Relaxed structures: C4H5BrClN3

In C4H5BrClN3, every Cl atom was replaced by F, I or At. Each began in the structure of C4H5BrClN3, and the atoms and the lattice relaxed within its symmetry.

C4H5BrClN3 (P-1), relaxed in rev-vdW-DF2 (CP2K):
{"group": "P-1", "cell": {"a": 5.817, "b": 7.215, "c": 8.372, "alpha": 91.69, "beta": 101.84, "gamma": 103.95}, "sites": [["Br", "2i", 0.3319, 0.0224, 0.2798], ["C", "2i", 0.0227, 0.8552, 0.2815], ["C", "2i", 0.0305, 0.2406, 0.5816], ["C", "2i", 0.1613, 0.1709, 0.8574], ["C", "2i", 0.4278, 0.3744, 0.7199], ["Cl", "2i", 0.1976, 0.7163, 0.8639], ["H", "2i", 0.106, 0.7733, 0.5332], ["H", "2i", 0.1441, 0.1049, 0.971], ["H", "2i", 0.2081, 0.4973, 0.1771], ["H", "2i", 0.3142, 0.4552, 0.3833], ["H", "2i", 0.47, 0.7086, 0.0397], ["N", "2i", 0.2503, 0.3528, 0.5817], ["N", "2i", 0.3493, 0.52, 0.2783], ["N", "2i", 0.382, 0.2854, 0.8568]]}

C4H5BrIN3 (P-1), relaxed in rVV10 (our DFT code):
{"group": "P-1", "cell": {"a": 6.081, "b": 7.657, "c": 8.603, "alpha": 90.69, "beta": 97.73, "gamma": 104.11}, "sites": [["Br", "2i", 0.3075, 0.0135, 0.2766], ["C", "2i", 0.0101, 0.8585, 0.2836], ["C", "2i", 0.0498, 0.2346, 0.5828], ["C", "2i", 0.1567, 0.1621, 0.8461], ["C", "2i", 0.4204, 0.3557, 0.7042], ["H", "2i", 0.0745, 0.7748, 0.5234], ["H", "2i", 0.1329, 0.1015, 0.9578], ["H", "2i", 0.2454, 0.5245, 0.2019], ["H", "2i", 0.3293, 0.4713, 0.3959], ["H", "2i", 0.4957, 0.2792, 0.9343], ["I", "2i", 0.1954, 0.7112, 0.856], ["N", "2i", 0.2592, 0.339, 0.5762], ["N", "2i", 0.3671, 0.2684, 0.8376], ["N", "2i", 0.3674, 0.5458, 0.299]]}

C4H5BrIN3 (P-1), relaxed in r2SCAN+D3(BJ) (our DFT code):
{"group": "P-1", "cell": {"a": 6.075, "b": 7.698, "c": 8.616, "alpha": 90.13, "beta": 98.06, "gamma": 103.74}, "sites": [["Br", "2i", 0.2942, 0.0055, 0.279], ["C", "2i", 0.0022, 0.8539, 0.2838], ["C", "2i", 0.0575, 0.2392, 0.5836], ["C", "2i", 0.1633, 0.1653, 0.8454], ["C", "2i", 0.4235, 0.3576, 0.7054], ["H", "2i", 0.066, 0.7699, 0.5223], ["H", "2i", 0.1398, 0.1032, 0.9559], ["H", "2i", 0.2465, 0.5245, 0.1999], ["H", "2i", 0.33, 0.471, 0.3928], ["H", "2i", 0.4991, 0.28, 0.9337], ["I", "2i", 0.1981, 0.7121, 0.8573], ["N", "2i", 0.2645, 0.3423, 0.578], ["N", "2i", 0.3667, 0.5445, 0.2966], ["N", "2i", 0.3714, 0.2702, 0.8373]]}

C4H5BrIN3 (P-1), relaxed in rev-vdW-DF2 (CP2K):
{"group": "P-1", "cell": {"a": 5.992, "b": 7.711, "c": 8.625, "alpha": 90.81, "beta": 97.5, "gamma": 103.61}, "sites": [["Br", "2i", 0.3098, 0.0139, 0.2775], ["C", "2i", 0.0101, 0.858, 0.2849], ["C", "2i", 0.0498, 0.2358, 0.5826], ["C", "2i", 0.1576, 0.1626, 0.8452], ["C", "2i", 0.4229, 0.3576, 0.7053], ["H", "2i", 0.0754, 0.7737, 0.5242], ["H", "2i", 0.1328, 0.1016, 0.9566], ["H", "2i", 0.2386, 0.5215, 0.1998], ["H", "2i", 0.3259, 0.4697, 0.395], ["H", "2i", 0.4987, 0.7194, 0.0639], ["I", "2i", 0.1966, 0.7157, 0.858], ["N", "2i", 0.2612, 0.3414, 0.5769], ["N", "2i", 0.362, 0.5447, 0.2977], ["N", "2i", 0.3694, 0.2706, 0.8382]]}

C4H5BrAtN3 (P-1), relaxed in rVV10 (our DFT code):
{"group": "P-1", "cell": {"a": 6.118, "b": 7.796, "c": 8.666, "alpha": 90.59, "beta": 96.49, "gamma": 103.98}, "sites": [["At", "2i", 0.1963, 0.7109, 0.855], ["Br", "2i", 0.3008, 0.0114, 0.2749], ["C", "2i", 0.0057, 0.859, 0.2842], ["C", "2i", 0.0553, 0.2339, 0.5833], ["C", "2i", 0.1576, 0.1603, 0.8431], ["C", "2i", 0.4207, 0.3519, 0.7005], ["H", "2i", 0.0669, 0.7744, 0.5207], ["H", "2i", 0.1323, 0.1006, 0.9542], ["H", "2i", 0.2505, 0.53, 0.2083], ["H", "2i", 0.3308, 0.4749, 0.3995], ["H", "2i", 0.4913, 0.2766, 0.9283], ["N", "2i", 0.2628, 0.3367, 0.5752], ["N", "2i", 0.3661, 0.2653, 0.833], ["N", "2i", 0.3689, 0.5511, 0.3042]]}

C4H5BrAtN3 (P-1), relaxed in r2SCAN+D3(BJ) (our DFT code):
{"group": "P-1", "cell": {"a": 6.073, "b": 7.927, "c": 8.615, "alpha": 90.23, "beta": 95.99, "gamma": 103.05}, "sites": [["At", "2i", 0.2004, 0.712, 0.8552], ["Br", "2i", 0.2845, 0.0023, 0.2789], ["C", "2i", 0.0051, 0.1455, 0.7154], ["C", "2i", 0.0671, 0.2389, 0.5838], ["C", "2i", 0.1655, 0.1626, 0.8428], ["C", "2i", 0.426, 0.3532, 0.7024], ["H", "2i", 0.0529, 0.7685, 0.5204], ["H", "2i", 0.1397, 0.1002, 0.9526], ["H", "2i", 0.2515, 0.5312, 0.2048], ["H", "2i", 0.3308, 0.4754, 0.3955], ["H", "2i", 0.4945, 0.2757, 0.9288], ["N", "2i", 0.2718, 0.34, 0.577], ["N", "2i", 0.3661, 0.5514, 0.3011], ["N", "2i", 0.3712, 0.2659, 0.8335]]}

C4H5BrAtN3 (P-1), relaxed in rev-vdW-DF2 (CP2K):
{"group": "P-1", "cell": {"a": 6.051, "b": 7.956, "c": 8.674, "alpha": 90.61, "beta": 95.66, "gamma": 103.0}, "sites": [["At", "2i", 0.2011, 0.7128, 0.8542], ["Br", "2i", 0.2947, 0.0082, 0.2768], ["C", "2i", 0.0002, 0.8574, 0.2848], ["C", "2i", 0.0611, 0.2356, 0.5836], ["C", "2i", 0.1615, 0.1608, 0.8424], ["C", "2i", 0.4248, 0.3515, 0.7008], ["H", "2i", 0.0608, 0.772, 0.5204], ["H", "2i", 0.1354, 0.0997, 0.953], ["H", "2i", 0.2476, 0.5311, 0.2071], ["H", "2i", 0.3291, 0.4758, 0.399], ["H", "2i", 0.495, 0.2761, 0.9289], ["N", "2i", 0.2683, 0.3379, 0.5755], ["N", "2i", 0.3636, 0.5539, 0.3044], ["N", "2i", 0.3695, 0.2653, 0.8329]]}
